Crystal record: Sc4AlBN6 (P3m1)

Sc4AlBN6 was derived from Ga4AlBN6 (P3m1; itself made from GaN by substitution) by replacing Ga by Sc.

How was it computed?
The geometry is from PBEsol (VASP, 520 eV cutoff) under symmetry constraints. Values from the machine-learned potential PET-OMat-S follow a separate relaxation.

Computing times, on virtual CPUs of a shared server
Method | k-points | One run
PBEsol (VASP) | 9×9×2 | 1.8 min on 1 CPU
PET-OMat-S | n/a | under 1 s on 1 CPU
One run is the wall time to compute the 12-atom cell from scratch, at fixed geometry with those k-points, plus any analysis of its bands, orbitals and charges, which differs between methods.

A machine-learned potential finds that this structure, once disturbed, distorts and gains at least 151 meV per atom.

Where are the atoms?
Trigonal, P3m1 (No. 156), with a = 3.353 Å, c = 15.110 Å
B 1b (1/3, 2/3, 0.5230)
N 1b (1/3, 2/3, 0.3109), 1a (0, 0, 0.1280), 1b (1/3, 2/3, 0.6185), 1a (0, 0, 0.4975), 1b (1/3, 2/3, 0.9453), 1a (0, 0, 0.7650)
Al 1a (0, 0, 0.6400)
Sc 1b (1/3, 2/3, 0.1714), 1a (0, 0, 0.3561), 1b (1/3, 2/3, 0.8058), 1a (0, 0, 0.9886)

Sc has 4 N at 2.03 to 2.14 Å; Al has 5 N at 1.89 to 2.15 Å; B has 4 N at 1.44 to 1.97 Å.

What does the calculation predict?
Property | PBEsol | PET-OMat-S
Band gap (eV) | 1.61 | n/a
Formation energy (eV/atom) | −1.360 | −1.287
Volume per atom (Å³) | 12.26 | 12.62
Harmonic-mean electron mass (m_e) | 0.387 | n/a
Harmonic-mean hole mass (m_e) | 2.32 | n/a

In PBEsol the gap is indirect; the valence edge is mainly N p; the conduction edge is mainly B s, B p and N s.

What is known of its stability?
At 0 K, PET-OMat-S finds it unstable, with imaginary vibration at the zone centre (down to 299i cm⁻¹).